Relaxed structures: Ba2AuP

In Ba2AuP, every Ba atom was replaced by Ca or Sr. Each began in the structure of Ba2AuP, and the atoms and the lattice relaxed within its symmetry.

Ba2AuP (R3m), relaxed in optB88-vdW (CP2K):
{"group": "R3m", "cell": {"a": 4.622, "c": 23.84}, "sites": [["Au", "3a", 0, 0, 0.5707], ["Ba", "3a", 0, 0, 0.8104], ["Ba", "3a", 0, 0, 0.9988], ["P", "3a", 0, 0, 0.4051]]}

Ca2AuP (R3m), relaxed in optB88-vdW (CP2K):
{"group": "R3m", "cell": {"a": 4.195, "c": 21.032}, "sites": [["Au", "3a", 0, 0, 0.4293], ["Ca", "3a", 0, 0, 0.1934], ["Ca", "3a", 0, 0, 0.9978], ["P", "3a", 0, 0, 0.5947]]}

Sr2AuP (R3m), relaxed in optB88-vdW (CP2K):
{"group": "R3m", "cell": {"a": 4.421, "c": 22.43}, "sites": [["Au", "3a", 0, 0, 0.4291], ["P", "3a", 0, 0, 0.5948], ["Sr", "3a", 0, 0, 0.1919], ["Sr", "3a", 0, 0, 0.9992]]}

Sr2AuP (R3m), held on the lattice of Ba2AuP, relaxed in r2SCAN (our DFT code):
{"group": "R3m", "cell": {"a": 4.632, "c": 23.817}, "sites": [["Au", "3a", 0, 0, 0.4281], ["P", "3a", 0, 0, 0.5949], ["Sr", "3a", 0, 0, 0.1967], ["Sr", "3a", 0, 0, 0.9954]]}

Sr2AuP (R3m), held on the lattice of Ba2AuP, relaxed in optB88-vdW (CP2K):
{"group": "R3m", "cell": {"a": 4.622, "c": 23.841}, "sites": [["Au", "3a", 0, 0, 0.4276], ["P", "3a", 0, 0, 0.5951], ["Sr", "3a", 0, 0, 0.1962], ["Sr", "3a", 0, 0, 0.9961]]}
